Crystal record: C5H5ClISb (P21/m)

C5H5ClISb was derived from C5H5ClIN (P21/m) by replacing N by Sb.

How was it computed?
We optimised the atoms and lattice with plane-wave r2SCAN+D3(BJ) in our DFT code, keeping the symmetry. We then ran the hybrid HSE06+D3(BJ) (VASP) on the result.

Computing times, on virtual CPUs of a shared AMD EPYC server
Method | k-points | One run
r2SCAN+D3(BJ) (our DFT code) | 3×4×3 | 83 s on 1 CPU
r2SCAN+D3(BJ) (VASP) | 3×4×3 | not given
r2SCAN+D3(BJ)-ATM (our DFT code) | 3×4×3 | 51 s on 1 CPU
DD-r2SCANH (VASP) | 2×2×2 | not given
HSE06+D3(BJ) (VASP) | 3×3×3 | not given
One run is the wall time to compute the 26-atom cell from scratch, at fixed geometry with those k-points, plus any analysis of its bands, orbitals and charges, which differs between methods. One run of DD-r2SCANH (VASP) leaves out the run for its permittivity. Semilocal runs correct the energies, forces and stresses of HSE06+D3(BJ) (VASP) for a coarse k-mesh, and a single run's time leaves them out.

An atom moved by 2.0 Å as the cell relaxed, so its bonds may not be those that it was built with. The cell's proportions changed by 54% as it relaxed. Spin-orbit coupling is left out of the properties listed below, though the crystal holds I and Sb. The formation energy's elemental references include diamond-cubic C and the I2 molecule. The HSE06+D3(BJ) k-mesh is coarse, which can put its gap about 0.05 eV off.

Where are the atoms?
data_C5H5ClISb
_symmetry_space_group_name_H-M 'P21/m'
_symmetry_Int_Tables_number 11
_cell_length_a 7.554
_cell_length_b 6.589
_cell_length_c 9.089
_cell_angle_alpha 90
_cell_angle_beta 94.69
_cell_angle_gamma 90
loop_
_atom_site_label
_atom_site_fract_x
_atom_site_fract_y
_atom_site_fract_z
H1 0.3637 0.75 0.0898
H2 0.3728 0.25 0.746
H3 0.1497 0.75 0.3131
H4 0.4023 0.25 0.3186
H5 0.6484 0.25 0.1708
C1 0.4907 0.75 0.0413
C2 0.3576 0.25 0.8636
C3 0.1966 0.25 0.1481
C4 0.3736 0.25 0.1996
C5 0.5174 0.25 0.1125
Sb1 0.1039 0.25 0.9279
Cl1 0.041 0.25 0.279
I1 0.7011 0.25 0.5471

What is known of its stability?
At 0 K, rVV10 in our DFT code finds a vibration that is very soft or unstable. In r2SCAN+D3(BJ) it is unstable against its elements.

What does the calculation predict?
Property | Method and value
Band gap (eV) | r2SCAN+D3(BJ) gives 1.60, HSE06+D3(BJ) gives 2.00
Formation energy (eV/atom) | r2SCAN+D3(BJ) gives 0.079
Volume per atom (Å³) | r2SCAN+D3(BJ) gives 17.34
Harmonic-mean hole mass (m_e) | r2SCAN+D3(BJ) gives 0.98

In r2SCAN+D3(BJ) the gap is direct; the valence edge is mainly C p and Sb p; the conduction edge is mainly C p and Sb p. The hybrid DD-r2SCANH in the program VASP disagrees on the band gap, giving 2.94 eV. HLE16 in the program VASP disagrees on the harmonic-mean hole mass, giving 1.43 m_e. The machine-learned potential PET-OMAD-S+D3(BJ) has no result, as it relaxes the crystal to another structure.